Relaxed structures: LaCu5

In LaCu5, one La atom in 6 was replaced by Sr or Y. All runs used one cell of 36 atoms, in which the atoms and the lattice relaxed.

LaCu5 (P6/mmm), relaxed in PBE (GPAW):
{"group": "P6/mmm", "cell": {"a": 5.202, "c": 4.14}, "sites": [["Cu", "2c", "1/3", "2/3", 0], ["Cu", "3g", 0, 0.5, 0.5], ["La", "1a", 0, 0, 0]]}

Sr substituting for La in LaCu5 (P6/mmm), 1 in 6, relaxed in PBE (GPAW):
{"group": "P6/mmm", "cell": {"a": 9.038, "c": 8.251}, "sites": [["Cu", "6i", 0, 0.5, 0.2511], ["Cu", "6j", 0, 0.3362, 0], ["Cu", "6k", 0, 0.3323, 0.5], ["Cu", "12o", 0.1678, 0.3356, 0.2498], ["La", "1b", 0, 0, 0.5], ["La", "2c", "1/3", "2/3", 0], ["La", "2d", "1/3", "2/3", 0.5], ["Sr", "1a", 0, 0, 0]]}

Y substituting for La in LaCu5 (P6/mmm), 1 in 6, relaxed in PBE (GPAW):
{"group": "P6/mmm", "cell": {"a": 8.967, "c": 8.266}, "sites": [["Cu", "6i", 0, 0.5, 0.2475], ["Cu", "6j", 0, 0.3266, 0], ["Cu", "6k", 0, 0.3342, 0.5], ["Cu", "12o", 0.165, 0.33, 0.2498], ["La", "1b", 0, 0, 0.5], ["La", "2c", "1/3", "2/3", 0], ["La", "2d", "1/3", "2/3", 0.5], ["Y", "1a", 0, 0, 0]]}
